Relaxed structures: KO3Br

Biaxial strain was applied to KO3Br in the (0001) plane. Positive strain is tensile. The atoms and the rest of the lattice relaxed, so that the only stress is the imposed one.

KO3Br (R3m), relaxed in PBE (VASP):
{"group": "R3m", "cell": {"a": 6.049, "c": 8.788}, "sites": [["Br", "3a", 0, 0, 0.5042], ["K", "3a", 0, 0, 0.0019], ["O", "9b", 0.0381, 0.519, 0.093]]}

KO3Br (R3m), relaxed in PBE+D3 (GPAW):
{"group": "R3m", "cell": {"a": 6.092, "c": 8.207}, "sites": [["Br", "3a", 0, 0, 0.5051], ["K", "3a", 0, 0, 0.0196], ["O", "9b", 0.0381, 0.5191, 0.0868]]}

KO3Br (R3m), relaxed in PBEsol+D3 (SIESTA) (doubtful: it relaxed to a cell whose proportions differ from the given one's by over 8%):
{"group": "R3m", "cell": {"a": 5.896, "c": 7.857}, "sites": [["Br", "3a", 0, 0, 0.5075], ["K", "3a", 0, 0, 0.0269], ["O", "9b", 0.0287, 0.5144, 0.0836]]}

KO3Br (R3m), -1% biaxial strain in the (0001) plane, relaxed in PBE (VASP):
{"group": "R3m", "cell": {"a": 5.988, "c": 8.885}, "sites": [["Br", "3a", 0, 0, 0.5037], ["K", "3a", 0, 0, 0.0016], ["O", "9b", 0.0352, 0.5176, 0.0932]]}

KO3Br (R3m), -1% biaxial strain in the (0001) plane, relaxed in PBE+D3 (GPAW):
{"group": "R3m", "cell": {"a": 6.031, "c": 8.305}, "sites": [["Br", "3a", 0, 0, 0.5047], ["K", "3a", 0, 0, 0.0182], ["O", "9b", 0.0352, 0.5176, 0.0874]]}

KO3Br (R3m), -1% biaxial strain in the (0001) plane, relaxed in PBEsol+D3 (SIESTA) (doubtful: it relaxed to a cell whose proportions differ from the given one's by over 8%):
{"group": "R3m", "cell": {"a": 5.837, "c": 7.927}, "sites": [["Br", "3a", 0, 0, 0.5071], ["K", "3a", 0, 0, 0.0263], ["O", "9b", 0.0258, 0.5129, 0.0839]]}

KO3Br (R3m), -2% biaxial strain in the (0001) plane, relaxed in PBE (VASP):
{"group": "R3m", "cell": {"a": 5.928, "c": 8.984}, "sites": [["Br", "3a", 0, 0, 0.5032], ["K", "3a", 0, 0, 0.0013], ["O", "9b", 0.0323, 0.5162, 0.0935]]}

KO3Br (R3m), -2% biaxial strain in the (0001) plane, relaxed in PBE+D3 (GPAW):
{"group": "R3m", "cell": {"a": 5.97, "c": 8.416}, "sites": [["Br", "3a", 0, 0, 0.5043], ["K", "3a", 0, 0, 0.0166], ["O", "9b", 0.0322, 0.5161, 0.0881]]}

KO3Br (R3m), -2% biaxial strain in the (0001) plane, relaxed in PBEsol+D3 (SIESTA) (doubtful: it relaxed to a cell whose proportions differ from the given one's by over 8%):
{"group": "R3m", "cell": {"a": 5.778, "c": 8.002}, "sites": [["Br", "3a", 0, 0, 0.5067], ["K", "3a", 0, 0, 0.0255], ["O", "9b", 0.0229, 0.5115, 0.0843]]}

KO3Br (R3m), -3% biaxial strain in the (0001) plane, relaxed in PBE (VASP):
{"group": "R3m", "cell": {"a": 5.867, "c": 9.09}, "sites": [["Br", "3a", 0, 0, 0.5027], ["K", "3a", 0, 0, 0.0009], ["O", "9b", 0.0294, 0.5147, 0.0938]]}

KO3Br (R3m), -3% biaxial strain in the (0001) plane, relaxed in PBE+D3 (GPAW):
{"group": "R3m", "cell": {"a": 5.91, "c": 8.54}, "sites": [["Br", "3a", 0, 0, 0.5038], ["K", "3a", 0, 0, 0.0145], ["O", "9b", 0.0291, 0.5146, 0.0889]]}

KO3Br (R3m), -3% biaxial strain in the (0001) plane, relaxed in PBEsol+D3 (SIESTA) (doubtful: it relaxed to a cell whose proportions differ from the given one's by over 8%):
{"group": "R3m", "cell": {"a": 5.719, "c": 8.08}, "sites": [["Br", "3a", 0, 0, 0.5064], ["K", "3a", 0, 0, 0.0245], ["O", "9b", 0.02, 0.51, 0.0847]]}

KO3Br (R3m), -3% biaxial strain in the (0001) plane, other dimensions held, relaxed in PBE (VASP):
{"group": "R3m", "cell": {"a": 5.867, "c": 8.788}, "sites": [["Br", "3a", 0, 0, 0.5036], ["K", "3a", 0, 0, 0.0064], ["O", "9b", 0.0298, 0.5149, 0.0916]]}

KO3Br (R3m), -3% biaxial strain in the (0001) plane, other dimensions held, relaxed in PBE+D3 (GPAW):
{"group": "R3m", "cell": {"a": 5.91, "c": 8.206}, "sites": [["Br", "3a", 0, 0, 0.5051], ["K", "3a", 0, 0, 0.0219], ["O", "9b", 0.0298, 0.5149, 0.086]]}

KO3Br (R3m), -3% biaxial strain in the (0001) plane, other dimensions held, relaxed in PBEsol+D3 (SIESTA) (doubtful: it relaxed to a cell whose proportions differ from the given one's by over 8%):
{"group": "R3m", "cell": {"a": 5.719, "c": 7.857}, "sites": [["Br", "3a", 0, 0, 0.5076], ["K", "3a", 0, 0, 0.0288], ["O", "9b", 0.0204, 0.5102, 0.0828]]}
